Relaxed structures: HfTi3C2N2

In HfTi3C2N2, every Ti atom was replaced by V, Zr or Nb. Each began in the structure of HfTi3C2N2, and the atoms and the lattice relaxed within its symmetry.

HfTi3C2N2 (Pmmm), relaxed in r2SCAN+SOC:
{"group": "Pmmm", "cell": {"a": 3.096, "b": 4.341, "c": 6.206}, "sites": [["C", "2s", 0.5, 0, 0.2593], ["Hf", "1a", 0, 0, 0], ["N", "1e", 0, 0.5, 0], ["N", "1g", 0, 0.5, 0.5], ["Ti", "1c", 0, 0, 0.5], ["Ti", "2t", 0.5, 0.5, 0.2622]]}

HfV3C2N2 (Pmmm), relaxed in PBEsol:
{"group": "Pmmm", "cell": {"a": 3.028, "b": 4.2, "c": 6.001}, "sites": [["C", "2s", 0.5, 0, 0.2667], ["Hf", "1a", 0, 0, 0], ["N", "1e", 0, 0.5, 0], ["N", "1g", 0, 0.5, 0.5], ["V", "1c", 0, 0, 0.5], ["V", "2t", 0.5, 0.5, 0.2802]]}

HfV3C2N2 (Pmmm), relaxed in r2SCAN+SOC:
{"group": "Pmmm", "cell": {"a": 3.072, "b": 4.213, "c": 6.03}, "sites": [["C", "2s", 0.5, 0, 0.2654], ["Hf", "1a", 0, 0, 0], ["N", "1e", 0, 0.5, 0], ["N", "1g", 0, 0.5, 0.5], ["V", "1c", 0, 0, 0.5], ["V", "2t", 0.5, 0.5, 0.2856]]}

HfZr3C2N2 (Pmmm), relaxed in PBEsol:
{"group": "Pmmm", "cell": {"a": 3.249, "b": 4.6, "c": 6.499}, "sites": [["C", "2s", 0.5, 0, 0.2467], ["Hf", "1a", 0, 0, 0], ["N", "1e", 0, 0.5, 0], ["N", "1g", 0, 0.5, 0.5], ["Zr", "1c", 0, 0, 0.5], ["Zr", "2t", 0.5, 0.5, 0.2505]]}

HfZr3C2N2 (Pmmm), relaxed in r2SCAN+SOC:
{"group": "Pmmm", "cell": {"a": 3.273, "b": 4.634, "c": 6.547}, "sites": [["C", "2s", 0.5, 0, 0.2461], ["Hf", "1a", 0, 0, 0], ["N", "1e", 0, 0.5, 0], ["N", "1g", 0, 0.5, 0.5], ["Zr", "1c", 0, 0, 0.5], ["Zr", "2t", 0.5, 0.5, 0.2505]]}

HfNb3C2N2 (Pmmm), relaxed in PBEsol:
{"group": "Pmmm", "cell": {"a": 3.15, "b": 4.447, "c": 6.295}, "sites": [["C", "2s", 0.5, 0, 0.2529], ["Hf", "1a", 0, 0, 0], ["N", "1e", 0, 0.5, 0], ["N", "1g", 0, 0.5, 0.5], ["Nb", "1c", 0, 0, 0.5], ["Nb", "2t", 0.5, 0.5, 0.2585]]}

HfNb3C2N2 (Pmmm), relaxed in r2SCAN+SOC:
{"group": "Pmmm", "cell": {"a": 3.177, "b": 4.47, "c": 6.343}, "sites": [["C", "2s", 0.5, 0, 0.2515], ["Hf", "1a", 0, 0, 0], ["N", "1e", 0, 0.5, 0], ["N", "1g", 0, 0.5, 0.5], ["Nb", "1c", 0, 0, 0.5], ["Nb", "2t", 0.5, 0.5, 0.2624]]}

HfZr3C2N2 (Pmmm), held on the lattice of HfTi3C2N2, relaxed in r2SCAN:
{"group": "Pmmm", "cell": {"a": 3.097, "b": 4.342, "c": 6.208}, "sites": [["C", "2s", 0.5, 0, 0.2466], ["Hf", "1a", 0, 0, 0], ["N", "1e", 0, 0.5, 0], ["N", "1g", 0, 0.5, 0.5], ["Zr", "1c", 0, 0, 0.5], ["Zr", "2t", 0.5, 0.5, 0.2502]]}

HfZr3C2N2 (Pmmm), held on the lattice of HfTi3C2N2, relaxed in PBEsol:
{"group": "Pmmm", "cell": {"a": 3.074, "b": 4.316, "c": 6.162}, "sites": [["C", "2s", 0.5, 0, 0.2469], ["Hf", "1a", 0, 0, 0], ["N", "1e", 0, 0.5, 0], ["N", "1g", 0, 0.5, 0.5], ["Zr", "1c", 0, 0, 0.5], ["Zr", "2t", 0.5, 0.5, 0.2501]]}

HfZr3C2N2 (Pmmm), held on the lattice of HfTi3C2N2, relaxed in r2SCAN+SOC:
{"group": "Pmmm", "cell": {"a": 3.096, "b": 4.341, "c": 6.206}, "sites": [["C", "2s", 0.5, 0, 0.2464], ["Hf", "1a", 0, 0, 0], ["N", "1e", 0, 0.5, 0], ["N", "1g", 0, 0.5, 0.5], ["Zr", "1c", 0, 0, 0.5], ["Zr", "2t", 0.5, 0.5, 0.2501]]}
